Relaxed structures: Mg3CdTe4

A uniaxial stress strained Mg3CdTe4 along [111]. Positive strain is tensile. The atoms and the rest of the lattice relaxed, so that the only stress is the imposed one.

Mg3CdTe4 (P-43m), relaxed in OFR2 (VASP):
{"group": "P-43m", "cell": {"a": 6.427}, "sites": [["Cd", "1a", 0, 0, 0], ["Mg", "3c", 0, 0.5, 0.5], ["Te", "4e", 0.253, 0.253, 0.253]]}

Mg3CdTe4 (P-43m), relaxed in WC (SIESTA):
{"group": "P-43m", "cell": {"a": 6.483}, "sites": [["Cd", "1a", 0, 0, 0], ["Mg", "3c", 0, 0.5, 0.5], ["Te", "4e", 0.2515, 0.2515, 0.2515]]}

Mg3CdTe4 (P-43m), -0.5% uniaxial strain along [111], relaxed in r2SCAN (VASP):
{"group": "R3m", "cell": {"a": 9.183, "c": 11.175}, "sites": [["Cd", "3a", 0, 0, 0.9996], ["Mg", "9b", 0.1667, 0.3334, 0.3329], ["Te", "3a", 0, 0, 0.2538], ["Te", "9b", 0.0043, 0.5021, 0.2493]]}

Mg3CdTe4 (P-43m), -0.5% uniaxial strain along [111], relaxed in PBEsol (VASP):
{"group": "R3m", "cell": {"a": 9.14, "c": 11.121}, "sites": [["Cd", "3a", 0, 0, 0.9996], ["Mg", "9b", 0.1667, 0.3334, 0.3329], ["Te", "3a", 0, 0, 0.2526], ["Te", "9b", 0.0027, 0.5013, 0.2497]]}

Mg3CdTe4 (P-43m), -0.5% uniaxial strain along [111], relaxed in OFR2 (VASP):
{"group": "R3m", "cell": {"a": 9.103, "c": 11.077}, "sites": [["Cd", "3a", 0, 0, 0.9995], ["Mg", "9b", 0.1667, 0.3334, 0.3329], ["Te", "3a", 0, 0, 0.2534], ["Te", "9b", 0.0039, 0.5019, 0.2494]]}

Mg3CdTe4 (P-43m), -0.5% uniaxial strain along [111], relaxed in HSE06 (VASP):
{"group": "R3m", "cell": {"a": 9.183, "c": 11.174}, "sites": [["Cd", "3a", 0, 0, 0.9995], ["Mg", "9b", 0.0001, 0.5, 0.9996], ["Te", "3a", 0, 0, 0.2536], ["Te", "9b", 0.0043, 0.5021, 0.2493]]}

Mg3CdTe4 (P-43m), -0.5% uniaxial strain along [111], relaxed in WC (SIESTA):
{"group": "R3m", "cell": {"a": 9.182, "c": 11.173}, "sites": [["Cd", "3a", 0, 0, 0.0001], ["Mg", "9b", 0.1669, 0.3337, 0.3327], ["Te", "3a", 0, 0, 0.2525], ["Te", "9b", 0.0017, 0.5008, 0.2497]]}

Mg3CdTe4 (P-43m), -1% uniaxial strain along [111], relaxed in r2SCAN (VASP):
{"group": "R3m", "cell": {"a": 9.196, "c": 11.119}, "sites": [["Cd", "3a", 0, 0, 0.9992], ["Mg", "9b", 0.1667, 0.3334, 0.3325], ["Te", "3a", 0, 0, 0.2543], ["Te", "9b", 0.0043, 0.5021, 0.2497]]}

Mg3CdTe4 (P-43m), -1% uniaxial strain along [111], relaxed in PBEsol (VASP):
{"group": "R3m", "cell": {"a": 9.154, "c": 11.065}, "sites": [["Cd", "3a", 0, 0, 0.9993], ["Mg", "9b", 0.1667, 0.3335, 0.3324], ["Te", "3a", 0, 0, 0.2533], ["Te", "9b", 0.0026, 0.5013, 0.2501]]}

Mg3CdTe4 (P-43m), -1% uniaxial strain along [111], relaxed in OFR2 (VASP):
{"group": "R3m", "cell": {"a": 9.116, "c": 11.022}, "sites": [["Cd", "3a", 0, 0, 0.9988], ["Mg", "9b", 0.0001, 0.5001, 0.9993], ["Te", "3a", 0, 0, 0.2538], ["Te", "9b", 0.0041, 0.5021, 0.2499]]}

Mg3CdTe4 (P-43m), -1% uniaxial strain along [111], relaxed in HSE06 (VASP):
{"group": "R3m", "cell": {"a": 9.196, "c": 11.118}, "sites": [["Cd", "3a", 0, 0, 0.999], ["Mg", "9b", 0.0001, 0.5, 0.9992], ["Te", "3a", 0, 0, 0.2541], ["Te", "9b", 0.0043, 0.5021, 0.2498]]}

Mg3CdTe4 (P-43m), -1% uniaxial strain along [111], relaxed in WC (SIESTA):
{"group": "R3m", "cell": {"a": 9.197, "c": 11.116}, "sites": [["Cd", "3a", 0, 0, 0.9993], ["Mg", "9b", 0.1667, 0.3335, 0.3324], ["Te", "3a", 0, 0, 0.2528], ["Te", "9b", 0.0018, 0.5009, 0.2503]]}

Mg3CdTe4 (P-43m), -1.5% uniaxial strain along [111], relaxed in r2SCAN (VASP):
{"group": "R3m", "cell": {"a": 9.209, "c": 11.063}, "sites": [["Cd", "3a", 0, 0, 0.9989], ["Mg", "9b", 0.1667, 0.3335, 0.332], ["Te", "3a", 0, 0, 0.2549], ["Te", "9b", 0.0042, 0.5021, 0.2501]]}

Mg3CdTe4 (P-43m), -1.5% uniaxial strain along [111], relaxed in PBEsol (VASP):
{"group": "R3m", "cell": {"a": 9.168, "c": 11.009}, "sites": [["Cd", "3a", 0, 0, 0.999], ["Mg", "9b", 0.1668, 0.3336, 0.3319], ["Te", "3a", 0, 0, 0.2539], ["Te", "9b", 0.0025, 0.5012, 0.2505]]}

Mg3CdTe4 (P-43m), -1.5% uniaxial strain along [111], relaxed in OFR2 (VASP):
{"group": "R3m", "cell": {"a": 9.129, "c": 10.966}, "sites": [["Cd", "3a", 0, 0, 0.9982], ["Mg", "9b", 0.0002, 0.5001, 0.9989], ["Te", "3a", 0, 0, 0.2541], ["Te", "9b", 0.0041, 0.5021, 0.2503]]}

Mg3CdTe4 (P-43m), -1.5% uniaxial strain along [111], relaxed in HSE06 (VASP):
{"group": "R3m", "cell": {"a": 9.209, "c": 11.062}, "sites": [["Cd", "3a", 0, 0, 0.9984], ["Mg", "9b", 0.0002, 0.5001, 0.9988], ["Te", "3a", 0, 0, 0.2544], ["Te", "9b", 0.0043, 0.5022, 0.2502]]}

Mg3CdTe4 (P-43m), -1.5% uniaxial strain along [111], relaxed in WC (SIESTA):
{"group": "R3m", "cell": {"a": 9.212, "c": 11.06}, "sites": [["Cd", "3a", 0, 0, 0.9991], ["Mg", "9b", 0.1668, 0.3337, 0.3319], ["Te", "3a", 0, 0, 0.2535], ["Te", "9b", 0.0017, 0.5008, 0.2506]]}

Mg3CdTe4 (P-43m), -1.5% uniaxial strain along [111], other dimensions held, relaxed in r2SCAN (VASP):
{"group": "R3m", "cell": {"a": 9.17, "c": 11.063}, "sites": [["Cd", "3a", 0, 0, 0.9989], ["Mg", "9b", 0, 0.5, 0.999], ["Te", "3a", 0, 0, 0.2544], ["Te", "9b", 0.0044, 0.5022, 0.2499]]}

Mg3CdTe4 (P-43m), -1.5% uniaxial strain along [111], other dimensions held, relaxed in PBEsol (VASP):
{"group": "R3m", "cell": {"a": 9.126, "c": 11.009}, "sites": [["Cd", "3a", 0, 0, 0.9993], ["Mg", "9b", 0.1668, 0.3336, 0.3322], ["Te", "3a", 0, 0, 0.2537], ["Te", "9b", 0.0026, 0.5013, 0.2502]]}

Mg3CdTe4 (P-43m), -1.5% uniaxial strain along [111], other dimensions held, relaxed in OFR2 (VASP):
{"group": "R3m", "cell": {"a": 9.09, "c": 10.966}, "sites": [["Cd", "3a", 0, 0, 0.999], ["Mg", "9b", 0.1667, 0.3334, 0.3323], ["Te", "3a", 0, 0, 0.2542], ["Te", "9b", 0.004, 0.502, 0.2499]]}

Mg3CdTe4 (P-43m), -1.5% uniaxial strain along [111], other dimensions held, relaxed in HSE06 (VASP):
{"group": "R3m", "cell": {"a": 9.169, "c": 11.062}, "sites": [["Cd", "3a", 0, 0, 0.9989], ["Mg", "9b", 0, 0.5, 0.999], ["Te", "3a", 0, 0, 0.2544], ["Te", "9b", 0.0044, 0.5022, 0.2499]]}

Mg3CdTe4 (P-43m), -1.5% uniaxial strain along [111], other dimensions held, relaxed in WC (SIESTA):
{"group": "R3m", "cell": {"a": 9.168, "c": 11.06}, "sites": [["Cd", "3a", 0, 0, 0.999], ["Mg", "9b", 0.1667, 0.3334, 0.3323], ["Te", "3a", 0, 0, 0.253], ["Te", "9b", 0.0021, 0.501, 0.2504]]}
